Mn2CrO4 (Cc)

The starting structure is Materials Project mp-34139.

Method
VASP relaxed the atoms and the lattice in PBE+U, with PBE PAW potentials (O, Cr_pv, Mn_pv), a 520 eV cutoff, Gaussian smearing of 0.05 eV, U = 3.7 eV on Cr d, U = 3.9 eV on Mn d and 5×5×5 k-points along the computed cell's own vectors. r2SCAN was run once at that geometry, with no U, from the same starting spins. Its potential for Cr has the 3p shell in the core. The spins are collinear and spin–orbit coupling is left out, so no moment has an orbital part. An atom's moment is the part within a sphere round it, so the atoms' moments needn't add up to the cell's. In a test, such moments on V to Ni lay typically 0.2 to 0.4 μB from measured ordered moments. In a test, a search of spin orders like the one below ended with antiparallel spins for three in four known antiferromagnets, and with parallel ones for seven in eight ferromagnets.

Computing times, on virtual CPUs of a shared server
Method | k-points | Work | Runs | Total CPU time
PBE+U (VASP) | 5×5×5 | 1 cell of 14 atoms, relaxed | 7 | 1.7 h
r2SCAN (VASP) | 5×5×5 | 1 cell of 14 atoms, fixed geometry | 1 | 53 min
A total includes any relaxation, mostly from another method's geometry, and further runs for band edges, spin states, other properties or references, whose cells and meshes can differ.

The relaxed crystal lies within 0.1 Å of the higher symmetry C2/c. In a test of crystals so near a higher symmetry, about one in twenty had stopped over 1 meV per atom short of its minimum. The PBE+U formation energy is against the pure elements, each relaxed by the same method but with no U on Cr or Mn. It includes the fitted corrections of Wang et al. (2021) that the Materials Project uses: −0.687 eV for each O, −1.999 eV for each Cr and −1.668 eV for each Mn. In a test on known compounds, such values lay typically 0.05 eV per atom from measured enthalpies, and over 0.18 in one case of ten. It doesn't show whether the crystal is stable against other compounds.

Structure
The crystal is monoclinic (Cc). Its 14-atom cell in JSON:
{"lattice_angstrom": [[4.1871, -4.2794, 0.0046], [4.1871, 4.2794, 0.0046], [-4.1155, 0.0, 4.4838]], "species": ["O", "O", "O", "O", "O", "O", "O", "O", "Cr", "Cr", "Mn", "Mn", "Mn", "Mn"], "fractional": [[0.2459, 0.7187, 0.0022], [0.2829, 0.7527, 0.4977], [0.7527, 0.2829, 0.9977], [0.7187, 0.2459, 0.5022], [0.263, 0.2949, 0.0442], [0.2949, 0.263, 0.5442], [0.7358, 0.7053, 0.9551], [0.7053, 0.7358, 0.4551], [0.5003, 0.4994, 0.4999], [0.4994, 0.5003, 0.9999], [0.9996, 0.5009, 0.0008], [0.1208, 0.8799, 0.75], [0.5009, 0.9996, 0.5008], [0.8799, 0.1208, 0.25]]}

Spin moments in μB, in the same order of atoms:
PBE+U: −0.04 0.06 −0.06 0.04 −0.02 0.02 −0.02 0.02 2.93 −2.92 3.88 4.56 −3.88 −4.56
r2SCAN: −0.04 0.07 −0.07 0.04 0.01 −0.01 −0.02 0.02 2.85 −2.85 3.76 4.43 −3.76 −4.43

Results
Net spin moment of the 14-atom cell: PBE+U gives 0.00 μB, r2SCAN gives 0.00 μB
Formation energy: PBE+U gives −2.186 eV/atom
Volume: PBE+U gives 11.49 Å³ per atom

In PBE+U the state given has antiparallel spins that cancel, and a gap at the computed k-points. Its spins started with sizes of 4 μB on Cr and 5 μB on Mn. The crystal was first relaxed from a start with parallel spins, and two other patterns of signs were then tried at that geometry. The lower lay 16 meV per atom of Cr or Mn below the first state, so it was relaxed in its turn and is the one given. The first had parallel spins, with a net moment of 24.00 μB for this cell. An order that wasn't tried may lie lower. The relaxation kept the symmetry of the atoms and their starting spins. Any distortions of under 0.02 Å were then averaged out. The crystal started in the space group C2/c and ended in Cc. That change may belong to this one state at 0 K, and need not be seen in a sample.